Relaxed structures: In5NP2As2

The amount of Se in In5NP2As2 was varied, by putting it in place of one P atom (site 2 of 2) in cells of 70, 40 and 20 atoms. In each cell the atoms and the lattice relaxed.

In5NP2As2 (R3m), relaxed in r2SCAN+rVV10:
{"group": "R3m", "cell": {"a": 4.093, "c": 50.39}, "sites": [["As", "3a", 0, 0, 0.1524], ["As", "3a", 0, 0, 0.3458], ["In", "3a", 0, 0, 0.2044], ["In", "3a", 0, 0, 0.3976], ["In", "3a", 0, 0, 0.6058], ["In", "3a", 0, 0, 0.799], ["In", "3a", 0, 0, 0.992], ["N", "3a", 0, 0, 0.9491], ["P", "3a", 0, 0, 0.5552], ["P", "3a", 0, 0, 0.7487]]}

Se substituting for P (site 2 of 2) in In5NP2As2 (R3m), 12.5% Se, relaxed in r2SCAN:
{"group": "R3m", "cell": {"a": 8.253, "c": 50.786}, "sites": [["As", "3a", 0, 0, 0.6528], ["As", "3a", 0, 0, 0.8454], ["As", "9b", 0.0014, 0.5007, 0.845], ["As", "9b", 0.0064, 0.5032, 0.6526], ["In", "3a", 0, 0, 0.1063], ["In", "3a", 0, 0, 0.3035], ["In", "3a", 0, 0, 0.4914], ["In", "3a", 0, 0, 0.7052], ["In", "3a", 0, 0, 0.8965], ["In", "9b", 0.0003, 0.5001, 0.1061], ["In", "9b", 0.001, 0.5005, 0.7051], ["In", "9b", 0.0021, 0.501, 0.4913], ["In", "9b", 0.0035, 0.5018, 0.2992], ["In", "9b", 0.1752, 0.3505, 0.2292], ["N", "3a", 0, 0, 0.4491], ["N", "9b", 0.0001, 0.5, 0.4491], ["P", "3a", 0, 0, 0.0554], ["P", "9b", 0.0004, 0.5002, 0.0551], ["P", "9b", 0.168, 0.336, 0.5822], ["Se", "3a", 0, 0, 0.2494]]}

Se substituting for P (site 2 of 2) in In5NP2As2 (R3m), 12.5% Se, relaxed in PBEsol:
{"group": "R3m", "cell": {"a": 8.216, "c": 50.601}, "sites": [["As", "3a", 0, 0, 0.1546], ["As", "3a", 0, 0, 0.347], ["As", "9b", 0.1675, 0.335, 0.4884], ["As", "9b", 0.1702, 0.3403, 0.6806], ["In", "3a", 0, 0, 0.1034], ["In", "3a", 0, 0, 0.2947], ["In", "3a", 0, 0, 0.5086], ["In", "3a", 0, 0, 0.6966], ["In", "3a", 0, 0, 0.8937], ["In", "9b", 0.0169, 0.5084, 0.1041], ["In", "9b", 0.1669, 0.3337, 0.2272], ["In", "9b", 0.1672, 0.3344, 0.6282], ["In", "9b", 0.1678, 0.3356, 0.8421], ["In", "9b", 0.1686, 0.3372, 0.0342], ["N", "3a", 0, 0, 0.551], ["N", "9b", 0.1667, 0.3334, 0.8845], ["P", "3a", 0, 0, 0.9445], ["P", "9b", 0.0029, 0.5014, 0.7511], ["P", "9b", 0.167, 0.3339, 0.2782], ["Se", "3a", 0, 0, 0.7505]]}

Se substituting for P (site 2 of 2) in In5NP2As2 (R3m), 12.5% Se, relaxed in r2SCAN+rVV10:
{"group": "R3m", "cell": {"a": 8.217, "c": 50.613}, "sites": [["As", "3a", 0, 0, 0.153], ["As", "3a", 0, 0, 0.3454], ["As", "9b", 0.0016, 0.5008, 0.345], ["As", "9b", 0.0067, 0.5033, 0.1527], ["In", "3a", 0, 0, 0.2053], ["In", "3a", 0, 0, 0.3965], ["In", "3a", 0, 0, 0.6063], ["In", "3a", 0, 0, 0.8035], ["In", "3a", 0, 0, 0.9914], ["In", "9b", 0.0004, 0.5002, 0.6061], ["In", "9b", 0.0011, 0.5005, 0.2051], ["In", "9b", 0.0022, 0.5011, 0.9912], ["In", "9b", 0.0037, 0.5019, 0.7992], ["In", "9b", 0.1751, 0.3502, 0.7292], ["N", "3a", 0, 0, 0.949], ["N", "9b", 0.0001, 0.5, 0.9489], ["P", "3a", 0, 0, 0.5555], ["P", "9b", 0.0005, 0.5003, 0.5551], ["P", "9b", 0.168, 0.3361, 0.0823], ["Se", "3a", 0, 0, 0.7495]]}

Se substituting for P (site 2 of 2) in In5NP2As2 (R3m), 25% Se, relaxed in r2SCAN:
20
Lattice="-2.0672 -3.5805 0 2.0672 -3.5805 0 0 2.387 34.2059" pbc="T T T"
In 0 0 0.649
N 0 0 2.775
In 0 -4.774 3.305
P 0 -4.774 5.862
In 0 -2.387 6.733
As 0 -2.387 9.363
In 0 0 10.357
P 0 0 12.906
In 0 -4.774 13.785
As 0 -4.774 16.412
In 0 -2.387 17.412
N 0 -2.387 19.59
In 0 0 20.043
P 0 0 22.655
In 0 -4.774 23.479
As 0 -4.774 26.181
In 0 -2.387 27.13
Se 0 -2.387 29.902
In 0 0 31.186
As 0 0 33.783

Se substituting for P (site 2 of 2) in In5NP2As2 (R3m), 25% Se, relaxed in PBEsol:
20
Lattice="-2.0566 -3.5622 0 2.0566 -3.5622 0 0 2.3748 34.1052" pbc="T T T"
In 0 0 0.644
N 0 0 2.77
In 0 -4.75 3.281
P 0 -4.75 5.834
In 0 -2.375 6.699
As 0 -2.375 9.324
In 0 0 10.325
P 0 0 12.861
In 0 -4.75 13.74
As 0 -4.75 16.356
In 0 -2.375 17.38
N 0 -2.375 19.545
In 0 0 19.994
P 0 0 22.591
In 0 -4.75 23.42
As 0 -4.75 26.103
In 0 -2.375 27.063
Se 0 -2.375 29.821
In 0 0 31.094
As 0 0 33.681

Se substituting for P (site 2 of 2) in In5NP2As2 (R3m), 25% Se, relaxed in r2SCAN+rVV10:
20
Lattice="-2.0576 -3.5639 0 2.0576 -3.5639 0 0 2.3759 34.0864" pbc="T T T"
In 0 0 0.648
N 0 0 2.772
In 0 -4.752 3.29
P 0 -4.752 5.837
In 0 -2.376 6.708
As 0 -2.376 9.327
In 0 0 10.321
P 0 0 12.86
In 0 -4.752 13.739
As 0 -4.752 16.355
In 0 -2.376 17.356
N 0 -2.376 19.531
In 0 0 19.973
P 0 0 22.573
In 0 -4.752 23.399
As 0 -4.752 26.085
In 0 -2.376 27.038
Se 0 -2.376 29.792
In 0 0 31.076
As 0 0 33.661
